Relaxed structures: In6AlP2As5

The amount of Si in In6AlP2As5 was varied, by putting it in place of one As atom (site 5 of 5) in cells of 42 and 14 atoms. In each cell the atoms and the lattice relaxed.

In6AlP2As5 (R3m), relaxed in PBEsol:
{"group": "R3m", "cell": {"a": 4.22, "c": 72.336}, "sites": [["Al", "3a", 0, 0, 0.0346], ["As", "3a", 0, 0, 0.143], ["As", "3a", 0, 0, 0.2877], ["As", "3a", 0, 0, 0.4272], ["As", "3a", 0, 0, 0.572], ["As", "3a", 0, 0, 0.7111], ["In", "3a", 0, 0, 0.1793], ["In", "3a", 0, 0, 0.324], ["In", "3a", 0, 0, 0.4635], ["In", "3a", 0, 0, 0.6083], ["In", "3a", 0, 0, 0.7477], ["In", "3a", 0, 0, 0.8925], ["P", "3a", 0, 0, 0.002], ["P", "3a", 0, 0, 0.8573]]}

In6AlP2As5 (R3m), relaxed in HSE06:
{"group": "R3m", "cell": {"a": 4.235, "c": 72.592}, "sites": [["Al", "3a", 0, 0, 0.0346], ["As", "3a", 0, 0, 0.1429], ["As", "3a", 0, 0, 0.2877], ["As", "3a", 0, 0, 0.4272], ["As", "3a", 0, 0, 0.572], ["As", "3a", 0, 0, 0.7112], ["In", "3a", 0, 0, 0.1793], ["In", "3a", 0, 0, 0.324], ["In", "3a", 0, 0, 0.4635], ["In", "3a", 0, 0, 0.6083], ["In", "3a", 0, 0, 0.7477], ["In", "3a", 0, 0, 0.8925], ["P", "3a", 0, 0, 0.002], ["P", "3a", 0, 0, 0.8573]]}

Si substituting for As (site 5 of 5) in In6AlP2As5 (R3m), 6.67% Si, relaxed in r2SCAN:
42
Lattice="0.0007 7.3371 -0.002 6.3552 3.6692 -0.004 -2.1069 -1.2164 -24.1714" pbc="T T T"
P 0.022 2.448 -24.019
P 4.249 2.464 -24.021
P 2.123 6.117 -24.02
Al -0.016 2.468 -21.623
Al 2.156 6.136 -21.623
Al 4.249 9.758 -21.627
As 0.011 0.007 -20.967
As 2.13 3.675 -20.969
Si 4.249 7.344 -20.99
In 4.244 7.341 -18.414
In 0.008 0.005 -18.327
In 2.127 3.673 -18.329
As -0.003 4.89 -17.377
As 4.245 4.91 -17.376
As 2.139 8.558 -17.376
In 2.122 1.227 -14.753
In 0.006 4.895 -14.755
In 4.242 4.893 -14.755
As 0.004 2.45 -13.812
As 2.125 6.118 -13.814
As 4.243 9.784 -13.816
In 0.005 2.449 -11.174
In 4.242 2.449 -11.176
In 2.123 6.117 -11.176
P 0.005 0.003 -10.352
P 2.124 3.671 -10.354
P 4.242 7.34 -10.355
In 0.004 0.003 -7.791
In 2.123 3.67 -7.793
In 4.24 7.339 -7.795
As 2.122 1.225 -6.864
As 0.004 4.894 -6.869
As 4.241 4.894 -6.866
In 2.12 1.224 -4.22
In 0.003 4.893 -4.226
In 4.239 4.893 -4.222
As 0.002 2.449 -3.302
As 2.12 6.115 -3.303
As 4.242 9.783 -3.306
In 4.246 9.78 -0.65
In 0.001 2.454 -0.646
In 2.113 6.111 -0.648

Si substituting for As (site 5 of 5) in In6AlP2As5 (R3m), 6.67% Si, relaxed in PBEsol:
42
Lattice="0.0009 7.31 -0.0021 6.332 3.6558 -0.0041 -2.0989 -1.2118 -24.0661" pbc="T T T"
P 0.022 2.438 -23.915
P 4.233 2.456 -23.917
P 2.114 6.093 -23.916
Al -0.016 2.459 -21.522
Al 2.149 6.114 -21.522
Al 4.233 9.722 -21.526
As 0.011 0.007 -20.881
As 2.122 3.661 -20.884
Si 4.234 7.317 -20.906
In 0.008 0.005 -18.251
In 2.12 3.66 -18.253
In 4.229 7.314 -18.342
As -0.005 4.87 -17.305
As 4.23 4.895 -17.305
As 2.134 8.526 -17.305
In 2.114 1.223 -14.691
In 0.008 4.878 -14.693
In 4.227 4.875 -14.693
As 0.004 2.442 -13.751
As 2.119 6.096 -13.753
As 4.228 9.748 -13.755
In 0.006 2.44 -11.123
In 4.227 2.44 -11.125
In 2.117 6.095 -11.125
P 0.006 0.004 -10.308
P 2.117 3.658 -10.31
P 4.228 7.314 -10.311
In 0.004 0.004 -7.76
In 2.116 3.657 -7.762
In 4.224 7.312 -7.764
As 2.114 1.221 -6.833
As 0.005 4.876 -6.839
As 4.226 4.876 -6.835
In 2.112 1.22 -4.199
In 0.003 4.875 -4.208
In 4.224 4.875 -4.202
As 0.002 2.441 -3.283
As 2.112 6.092 -3.285
As 4.227 9.747 -3.288
In 0 2.446 -0.638
In 2.104 6.088 -0.639
In 4.23 9.743 -0.642

Si substituting for As (site 5 of 5) in In6AlP2As5 (R3m), 6.67% Si, relaxed in HSE06:
42
Lattice="0.001 7.3275 0.0003 6.3474 3.6646 0.0007 -2.1177 -1.2227 -24.2276" pbc="T T T"
P 0.008 2.434 -24.077
P 4.228 2.453 -24.077
P 2.102 6.098 -24.077
Al -0.031 2.458 -21.684
Al 2.144 6.123 -21.685
Al 4.231 9.735 -21.683
As -0.003 -0.002 -21.011
As 2.113 3.662 -21.01
Si 4.228 7.326 -21.024
In 4.233 7.328 -18.458
In 0 -0.001 -18.373
In 2.115 3.664 -18.373
As -0.012 4.877 -17.4
As 4.23 4.897 -17.401
As 2.126 8.542 -17.401
In 2.114 1.223 -14.782
In 0.004 4.887 -14.781
In 4.232 4.883 -14.782
As -0.002 2.444 -13.833
As 2.119 6.108 -13.832
As 4.232 9.768 -13.832
In 0 2.443 -11.195
In 4.232 2.443 -11.195
In 2.117 6.107 -11.195
P 0 0 -10.371
P 2.116 3.664 -10.371
P 4.232 7.328 -10.369
In 0 0.001 -7.815
In 2.117 3.663 -7.815
In 4.231 7.327 -7.813
As 2.115 1.221 -6.876
As 0 4.885 -6.882
As 4.231 4.885 -6.876
In 2.115 1.221 -4.234
In 0 4.885 -4.243
In 4.232 4.885 -4.234
As -0.001 2.445 -3.307
As 2.113 6.105 -3.307
As 4.234 9.769 -3.306
In -0.001 2.451 -0.649
In 2.107 6.101 -0.649
In 4.24 9.765 -0.649

Si substituting for As (site 5 of 5) in In6AlP2As5 (R3m), 20% Si, relaxed in r2SCAN:
14
Lattice="2.1153 3.6638 0 -2.1153 3.6638 0 0 -2.4425 24.3079" pbc="T T T"
P 0 0 0.137
Al 0 0 2.522
Si 0 4.885 3.259
In 0 4.885 5.85
As 0 2.443 6.875
In 0 2.443 9.493
As 0 0 10.444
In 0 0 13.083
P 0 4.885 13.909
In 0 4.885 16.469
As 0 2.443 17.402
In 0 2.443 20.043
As 0 0 20.97
In 0 0 23.622

Si substituting for As (site 5 of 5) in In6AlP2As5 (R3m), 20% Si, relaxed in PBEsol:
14
Lattice="2.1063 3.6482 0 -2.1063 3.6482 0 0 -2.4322 24.2089" pbc="T T T"
P 0 0 0.146
Al 0 0 2.532
Si 0 4.864 3.234
In 0 4.864 5.813
As 0 2.432 6.837
In 0 2.432 9.445
As 0 0 10.397
In 0 0 13.025
P 0 4.864 13.848
In 0 4.864 16.393
As 0 2.432 17.333
In 0 2.432 19.964
As 0 0 20.897
In 0 0 23.544

Si substituting for As (site 5 of 5) in In6AlP2As5 (R3m), 20% Si, relaxed in HSE06:
14
Lattice="2.1101 3.6547 0 -2.1101 3.6547 0 0 -2.4365 24.4337" pbc="T T T"
P 0 0 0.11
Al 0 0 2.482
Si 0 4.873 3.314
In 0 4.873 5.899
As 0 2.436 6.947
In 0 2.436 9.562
As 0 0 10.524
In 0 0 13.159
P 0 4.873 13.992
In 0 4.873 16.545
As 0 2.436 17.488
In 0 2.436 20.126
As 0 0 21.063
In 0 0 23.715
